Relaxed structures: MgLa4Ag2Zn

In MgLa4Ag2Zn, a fraction x of the Zn atoms was replaced by Cu. Every composition used one cell of 16 atoms with 2 of these sites, and the atoms and the lattice relaxed.

MgLa4Ag2Zn (C2/m), relaxed in r2SCAN:
{"group": "C2/m", "cell": {"a": 9.423, "b": 5.439, "c": 9.395, "beta": 109.7}, "sites": [["Ag", "4i", 0.2392, 0.5, 0.2159], ["La", "4i", 0.1168, 0.5, 0.8519], ["La", "4i", 0.134, 0, 0.4019], ["Mg", "2a", 0, 0, 0], ["Zn", "2d", 0, 0.5, 0.5]]}

MgLa4Ag2Zn (C2/m), relaxed in PBEsol:
{"group": "C2/m", "cell": {"a": 9.253, "b": 5.354, "c": 9.21, "beta": 109.48}, "sites": [["Ag", "4i", 0.2392, 0.5, 0.2178], ["La", "4i", 0.1174, 0.5, 0.8524], ["La", "4i", 0.1336, 0, 0.4014], ["Mg", "2a", 0, 0, 0], ["Zn", "2d", 0, 0.5, 0.5]]}

MgLa4Ag2Zn (C2/m), relaxed in HSE06:
{"group": "C2/m", "cell": {"a": 9.49, "b": 5.463, "c": 9.481, "beta": 109.83}, "sites": [["Ag", "4i", 0.2419, 0.5, 0.2241], ["La", "4i", 0.1186, 0.5, 0.8572], ["La", "4i", 0.1312, 0, 0.3928], ["Mg", "2a", 0, 0, 0], ["Zn", "2d", 0, 0.5, 0.5]]}

Mg2La8Ag4ZnCu (P2/m), relaxed in PBEsol:
{"group": "P2/m", "cell": {"a": 9.165, "b": 5.34, "c": 9.22, "beta": 109.75}, "sites": [["Ag", "2m", 0.2146, 0, 0.7334], ["Ag", "2n", 0.2179, 0.5, 0.2451], ["Cu", "1e", 0.5, 0.5, 0], ["La", "2m", 0.1469, 0, 0.3804], ["La", "2m", 0.4046, 0, 0.1241], ["La", "2n", 0.1564, 0.5, 0.888], ["La", "2n", 0.4055, 0.5, 0.6451], ["Mg", "1a", 0, 0, 0], ["Mg", "1f", 0, 0.5, 0.5], ["Zn", "1g", 0.5, 0, 0.5]]}

Mg2La8Ag4ZnCu (P2/m), relaxed in HSE06:
{"group": "P2/m", "cell": {"a": 9.413, "b": 5.455, "c": 9.435, "beta": 109.69}, "sites": [["Ag", "2m", 0.2212, 0, 0.7358], ["Ag", "2n", 0.2233, 0.5, 0.247], ["Cu", "1e", 0.5, 0.5, 0], ["La", "2m", 0.1423, 0, 0.3793], ["La", "2m", 0.3955, 0, 0.1248], ["La", "2n", 0.151, 0.5, 0.8861], ["La", "2n", 0.3971, 0.5, 0.64], ["Mg", "1a", 0, 0, 0], ["Mg", "1f", 0, 0.5, 0.5], ["Zn", "1g", 0.5, 0, 0.5]]}

MgLa4Ag2Cu (C2/m), relaxed in r2SCAN:
{"group": "C2/m", "cell": {"a": 9.376, "b": 5.401, "c": 9.276, "beta": 109.78}, "sites": [["Ag", "4i", 0.2368, 0.5, 0.213], ["Cu", "2d", 0, 0.5, 0.5], ["La", "4i", 0.1151, 0.5, 0.8436], ["La", "4i", 0.1343, 0, 0.4048], ["Mg", "2a", 0, 0, 0]]}

MgLa4Ag2Cu (C2/m), relaxed in PBEsol:
{"group": "C2/m", "cell": {"a": 9.215, "b": 5.321, "c": 9.099, "beta": 109.79}, "sites": [["Ag", "4i", 0.2377, 0.5, 0.2135], ["Cu", "2d", 0, 0.5, 0.5], ["La", "4i", 0.1148, 0.5, 0.8436], ["La", "4i", 0.1357, 0, 0.4069], ["Mg", "2a", 0, 0, 0]]}

MgLa4Ag2Cu (C2/m), relaxed in HSE06:
{"group": "C2/m", "cell": {"a": 9.409, "b": 5.431, "c": 9.368, "beta": 109.54}, "sites": [["Ag", "4i", 0.2397, 0.5, 0.2202], ["Cu", "2d", 0, 0.5, 0.5], ["La", "4i", 0.1171, 0.5, 0.8505], ["La", "4i", 0.1319, 0, 0.3963], ["Mg", "2a", 0, 0, 0]]}
